Computed properties of Nb2Rh4ZnHg (Cmmm)

Nb2Rh4ZnHg was modelled from NbRh2Zn (I4/mmm) by replacing 50% of the Zn by Hg in an ordered pattern.

Our DFT code relaxed the cell in r2SCAN, with our DFT code's soft PAW datasets, plane waves to 500 eV, Gaussian smearing of 0.1 eV. A copy was also relaxed with the hybrid HSE06 (our DFT code), PBEsol (our DFT code) and the machine-learned potential PET-MAD-S 1.6.

Computing times, on virtual CPUs of a shared Intel Xeon server
Method | k-points | One run
r2SCAN (our DFT code) | 9×9×7 | 2.6 min on 2 CPUs
PBEsol (our DFT code) | 9×9×7 | 2.7 min on 1 CPU
r2SCAN+SOC (our DFT code) | 9×9×7 | 3 min on 4 CPUs
MS1 (VASP) | 9×9×7 | not given
HSE06 (our DFT code) | 7×7×6 | 1.9 min on 6 CPUs
PET-MAD-S 1.6 | n/a | under 1 s on 1 CPU
PBEsol+DMFT (w2dynamics) | 8×8×6 | not given
One run is the wall time to compute the 8-atom cell from scratch, at fixed geometry with those k-points, plus any analysis of its bands, orbitals and charges, which differs between methods. DMFT's k-points and times are for primitive cells, which can have fewer atoms, and one run covers its bands and all the iterations of its loop.

HSE06 tends to make a metal's bands too wide and its moments too large, so a GGA is often nearer to measurement. The density of states is a broadened average over interpolated bands, and can be 20% or more from the value at the Fermi level itself.

The crystal is orthorhombic, Cmmm (No. 65), with a = 5.818 Å, b = 7.190 Å, c = 5.843 Å. Its sites are Hg 2b (0, 1/2, 0); Zn 2d (0, 0, 1/2); Nb 2a (0, 0, 0), 2c (0, 1/2, 1/2); Rh 8m (1/4, 1/4, 0.259).

At 0 K, r2SCAN finds no imaginary vibration at the zone centre. Its r2SCAN energy of mixing from NbRh2Zn and NbRh2Hg in the I4/mmm structure is +13 meV/atom.

Property | Method and value
Formation energy (eV/atom) | r2SCAN gives −0.437, HSE06 gives −0.567, PBEsol gives −0.403, PET-MAD-S 1.6 gives −0.429
Volume per atom (Å³) | r2SCAN gives 15.28, HSE06 gives 15.12, PBEsol gives 15.00, PET-MAD-S 1.6 gives 15.40
Bulk modulus (GPa) | PBEsol gives 229, PET-MAD-S 1.6 gives 215
Density of states within 0.4 eV of E_F (states/eV per atom) | r2SCAN gives 0.40, HSE06 gives 0.32, PBEsol gives 0.43
Shear modulus (GPa) | PBEsol gives 84, PET-MAD-S 1.6 gives 74
Debye temperature from elasticity (K) | PBEsol gives 360, PET-MAD-S 1.6 gives 340

It has no band gap in r2SCAN, and the states at the Fermi level are mainly Rh d and Nb d. It has none in HSE06 either. Dynamical mean-field theory (PBEsol+DMFT in w2dynamics; U = 3 eV and J = 0.48 eV on Nb d; U = 4.5 eV and J = 0.67 eV on Rh d) describes the paramagnet at 600 K. Such results depend on U and J. The paramagnet is a Fermi liquid. It has a mass enhancement of 1.1 and no large unscreened d moment.